Relaxed structures: Ru3Ir

Superlattices of Ru3Ir and Cu3Ir were built with (0001) interfaces. Each has n planes of Ru and then n of Cu, and n was varied. Each stands free: its atoms and lattice relaxed, so the two kinds of layer share one in-plane lattice. The two pure crystals are given unstrained, in the same structure.

Ru3Ir (P63/mmc), relaxed in r2SCAN (VASP):
{"group": "P6_3/mmc", "cell": {"a": 5.434, "c": 4.294}, "sites": [["Ir", "2d", "1/3", "2/3", 0.75], ["Ru", "6h", 0.1656, 0.3312, 0.25]]}

Ru3Ir (P63/mmc), relaxed in PBEsol (Quantum ESPRESSO):
{"group": "P6_3/mmc", "cell": {"a": 5.399, "c": 4.271}, "sites": [["Ir", "2d", "1/3", "2/3", 0.75], ["Ru", "6h", 0.1657, 0.3313, 0.25]]}

Cu3Ru3Ir2 (P-6m2), 1 + 1 superlattice, relaxed in PBEsol (Quantum ESPRESSO):
{"group": "P-6m2", "cell": {"a": 5.275, "c": 4.306}, "sites": [["Cu", "3j", 0.0025, 0.5013, 0], ["Ir", "1a", 0, 0, 0], ["Ir", "1d", "1/3", "2/3", 0.5], ["Ru", "3k", 0.3338, 0.1669, 0.5]]}

Cu3Ru3Ir2 (P-3m1), 2 + 2 superlattice, relaxed in PBEsol (Quantum ESPRESSO):
{"group": "P-3m1", "cell": {"a": 5.325, "c": 8.444}, "sites": [["Cu", "6i", 0.1678, 0.3355, 0.6214], ["Ir", "2d", "1/3", "2/3", 0.3727], ["Ir", "2d", "1/3", "2/3", 0.8805], ["Ru", "6i", 0.1615, 0.3231, 0.1248]]}

Cu3Ir (P63/mmc), relaxed in PBEsol (Quantum ESPRESSO):
{"group": "P6_3/mmc", "cell": {"a": 5.167, "c": 4.181}, "sites": [["Cu", "6h", 0.1651, 0.3302, 0.25], ["Ir", "2d", "1/3", "2/3", 0.75]]}
